Relaxed structures: Hf3ZrSe6Te2

In Hf3ZrSe6Te2, every Zr atom was replaced by Sn, Ta or Pt. Each began in the structure of Hf3ZrSe6Te2, and the atoms and the lattice relaxed within its symmetry.

Hf3ZrSe6Te2 (P2/m), relaxed in HSE06+D3(BJ) (our DFT code):
{"group": "P2/m", "cell": {"a": 6.494, "b": 3.737, "c": 12.342, "beta": 90.0}, "sites": [["Hf", "1a", 0, 0, 0], ["Hf", "1e", 0.5, 0.5, 0], ["Hf", "1h", 0.5, 0.5, 0.5], ["Se", "2m", 0.3338, 0, 0.8742], ["Se", "2m", 0.3342, 0, 0.3743], ["Se", "2n", 0.1677, 0.5, 0.1262], ["Te", "2n", 0.1681, 0.5, 0.6496], ["Zr", "1c", 0, 0, 0.5]]}

Hf3ZrSe6Te2 (P2/m), relaxed in vdW-DF-C09 (SIESTA):
{"group": "P2/m", "cell": {"a": 6.533, "b": 3.749, "c": 12.633, "beta": 90.17}, "sites": [["Hf", "1a", 0, 0, 0], ["Hf", "1e", 0.5, 0.5, 0], ["Hf", "1h", 0.5, 0.5, 0.5], ["Se", "2m", 0.3342, 0, 0.1239], ["Se", "2m", 0.3353, 0, 0.6243], ["Se", "2n", 0.1673, 0.5, 0.8758], ["Te", "2n", 0.1682, 0.5, 0.3513], ["Zr", "1c", 0, 0, 0.5]]}

Hf3SnSe6Te2 (P2/m), relaxed in rVV10 (our DFT code):
{"group": "P2/m", "cell": {"a": 6.806, "b": 3.843, "c": 12.968, "beta": 90.34}, "sites": [["Hf", "1a", 0, 0, 0], ["Hf", "1e", 0.5, 0.5, 0], ["Hf", "1h", 0.5, 0.5, 0.5], ["Se", "2m", 0.3313, 0, 0.8806], ["Se", "2m", 0.3447, 0, 0.3777], ["Se", "2n", 0.1701, 0.5, 0.1195], ["Sn", "1c", 0, 0, 0.5], ["Te", "2n", 0.1764, 0.5, 0.6468]]}

Hf3SnSe6Te2 (P2/m), relaxed in HSE06+D3(BJ) (our DFT code):
{"group": "P2/m", "cell": {"a": 6.617, "b": 3.749, "c": 12.438, "beta": 90.68}, "sites": [["Hf", "1a", 0, 0, 0], ["Hf", "1e", 0.5, 0.5, 0], ["Hf", "1h", 0.5, 0.5, 0.5], ["Se", "2m", 0.3302, 0, 0.8763], ["Se", "2m", 0.3398, 0, 0.3748], ["Se", "2n", 0.1717, 0.5, 0.1235], ["Sn", "1c", 0, 0, 0.5], ["Te", "2n", 0.1702, 0.5, 0.6474]]}

Hf3SnSe6Te2 (P2/m), relaxed in vdW-DF-C09 (SIESTA):
{"group": "P2/m", "cell": {"a": 6.672, "b": 3.778, "c": 12.729, "beta": 90.34}, "sites": [["Hf", "1a", 0, 0, 0], ["Hf", "1e", 0.5, 0.5, 0], ["Hf", "1h", 0.5, 0.5, 0.5], ["Se", "2m", 0.3313, 0, 0.879], ["Se", "2m", 0.3449, 0, 0.3755], ["Se", "2n", 0.1703, 0.5, 0.1211], ["Sn", "1c", 0, 0, 0.5], ["Te", "2n", 0.1771, 0.5, 0.6487]]}

Hf3TaSe6Te2 (P2/m), relaxed in rVV10 (our DFT code):
{"group": "P2/m", "cell": {"a": 6.541, "b": 3.764, "c": 12.859, "beta": 90.4}, "sites": [["Hf", "1a", 0, 0, 0], ["Hf", "1e", 0.5, 0.5, 0], ["Hf", "1h", 0.5, 0.5, 0.5], ["Se", "2m", 0.3253, 0, 0.3773], ["Se", "2m", 0.3321, 0, 0.8754], ["Se", "2n", 0.1694, 0.5, 0.1246], ["Ta", "1c", 0, 0, 0.5], ["Te", "2n", 0.162, 0.5, 0.6443]]}

Hf3TaSe6Te2 (P2/m), relaxed in HSE06+D3(BJ) (our DFT code):
{"group": "P2/m", "cell": {"a": 6.354, "b": 3.652, "c": 12.312, "beta": 90.38}, "sites": [["Hf", "1a", 0, 0, 0], ["Hf", "1e", 0.5, 0.5, 0], ["Hf", "1h", 0.5, 0.5, 0.5], ["Se", "2m", 0.325, 0, 0.3725], ["Se", "2m", 0.3321, 0, 0.8706], ["Se", "2n", 0.1697, 0.5, 0.1293], ["Ta", "1c", 0, 0, 0.5], ["Te", "2n", 0.1618, 0.5, 0.6482]]}

Hf3TaSe6Te2 (P2/m), relaxed in vdW-DF-C09 (SIESTA):
{"group": "P2/m", "cell": {"a": 6.412, "b": 3.694, "c": 12.561, "beta": 90.29}, "sites": [["Hf", "1a", 0, 0, 0], ["Hf", "1e", 0.5, 0.5, 0], ["Hf", "1h", 0.5, 0.5, 0.5], ["Se", "2m", 0.3267, 0, 0.374], ["Se", "2m", 0.3328, 0, 0.8729], ["Se", "2n", 0.169, 0.5, 0.1272], ["Ta", "1c", 0, 0, 0.5], ["Te", "2n", 0.1621, 0.5, 0.647]]}

Hf3PtSe6Te2 (P2/m), unstable to distortion according to a learned potential, relaxed in rVV10 (our DFT code):
{"group": "P2/m", "cell": {"a": 6.554, "b": 3.851, "c": 12.676, "beta": 92.6}, "sites": [["Hf", "1a", 0, 0, 0], ["Hf", "1e", 0.5, 0.5, 0], ["Hf", "1h", 0.5, 0.5, 0.5], ["Pt", "1c", 0, 0, 0.5], ["Se", "2m", 0.3156, 0, 0.3793], ["Se", "2m", 0.3246, 0, 0.8742], ["Se", "2n", 0.1772, 0.5, 0.124], ["Te", "2n", 0.1557, 0.5, 0.6363]]}

Hf3PtSe6Te2 (P2/m), unstable to distortion according to a learned potential, relaxed in HSE06+D3(BJ) (our DFT code):
{"group": "P2/m", "cell": {"a": 6.363, "b": 3.757, "c": 12.149, "beta": 92.66}, "sites": [["Hf", "1a", 0, 0, 0], ["Hf", "1e", 0.5, 0.5, 0], ["Hf", "1h", 0.5, 0.5, 0.5], ["Pt", "1c", 0, 0, 0.5], ["Se", "2m", 0.3127, 0, 0.3761], ["Se", "2m", 0.3248, 0, 0.8696], ["Se", "2n", 0.1773, 0.5, 0.128], ["Te", "2n", 0.1525, 0.5, 0.6383]]}

Hf3PtSe6Te2 (P2/m), unstable to distortion according to a learned potential, relaxed in vdW-DF-C09 (SIESTA):
{"group": "P2/m", "cell": {"a": 6.398, "b": 3.777, "c": 12.466, "beta": 92.54}, "sites": [["Hf", "1a", 0, 0, 0], ["Hf", "1e", 0.5, 0.5, 0], ["Hf", "1h", 0.5, 0.5, 0.5], ["Pt", "1c", 0, 0, 0.5], ["Se", "2m", 0.3171, 0, 0.3765], ["Se", "2m", 0.3253, 0, 0.8722], ["Se", "2n", 0.1766, 0.5, 0.1259], ["Te", "2n", 0.1566, 0.5, 0.6397]]}
